C4H4I2HgN2 (C2/c)

C4H4I2HgN2 was derived from C4H4Br2HgN2 (C2/c) by replacing Br by I.

How was it computed?
Structure relaxed by r2SCAN+D3(BJ) in our DFT code. Relaxed separately: the hybrid HSE06+D3(BJ) (our DFT code).

Computing times, on virtual CPUs of a shared AMD EPYC server
Method | k-points | One run
r2SCAN+D3(BJ) (our DFT code) | 4×4×4 | 72 s on 2 CPUs
MS-PBEl (VASP) | 4×4×4 | not given
GLLB-SC (GPAW) | 4×4×4 | not given
DD-PBE0 (our DFT code) | 2×2×2 | 1.9 min on 1 CPU
HSE06+D3(BJ) (our DFT code) | 2×2×2 | 1.7 min on 1 CPU
One run is the wall time to compute the 26-atom cell from scratch, at fixed geometry with those k-points, plus any analysis of its bands, orbitals and charges, which differs between methods. One run of DD-PBE0 (our DFT code) leaves out the run for its permittivity. Semilocal runs correct the energies, forces and stresses of HSE06+D3(BJ) (our DFT code) for a coarse k-mesh, and a single run's time leaves them out.

Spin-orbit coupling is left out of the properties listed below, though the crystal holds Hg and I. The formation energy's elemental references include diamond-cubic C and the I2 molecule. HSE06+D3(BJ) (our DFT code): In tests on layered crystals, this functional made a layer's own lattice about 1% too small, and put the layers about 3% too close. The HSE06+D3(BJ) k-mesh is coarse, which can put its gap about 0.05 eV off.

What does the calculation predict?
Band gap (eV): r2SCAN+D3(BJ) gives 2.14, HSE06+D3(BJ) gives 2.84
Formation energy (eV/atom): r2SCAN+D3(BJ) gives −0.080, HSE06+D3(BJ) gives −0.071
Volume per atom (Å³): r2SCAN+D3(BJ) gives 16.78, HSE06+D3(BJ) gives 16.46
Bulk modulus (GPa): r2SCAN+D3(BJ) gives 9, HSE06+D3(BJ) gives 9

In r2SCAN+D3(BJ) the gap is direct; the valence edge is mainly I p; the conduction edge is mainly Hg s and I p. The hybrid DD-PBE0 in our DFT code disagrees on the band gap, giving 3.59 eV. rVV10 in our DFT code disagrees on the band gap, giving 1.40 eV. The machine-learned potential MACE-MPA-0+D3(BJ) has no result, as it relaxes the crystal to another structure.

What is known of its stability?
At 0 K, rVV10 in our DFT code finds no imaginary vibration at the zone centre. Local-orbital LDA in the program CP2K relaxes the crystal into a higher symmetry, or very nearly so.

Where are the atoms?
data_C4H4I2HgN2
_symmetry_space_group_name_H-M 'C2/c'
_symmetry_Int_Tables_number 15
_cell_length_a 10.572
_cell_length_b 13.819
_cell_length_c 7.811
_cell_angle_alpha 90
_cell_angle_beta 130.11
_cell_angle_gamma 90
loop_
_atom_site_label
_atom_site_fract_x
_atom_site_fract_y
_atom_site_fract_z
H1 0.0434 0.2414 0.093
H2 0.4752 0.0962 0.0689
C1 0.476 0.2519 0.0607
C2 0.487 0.1626 0.1515
N1 0.4885 0.3349 0.1565
I1 0.2497 0.0781 0.522
Hg1 0 0 0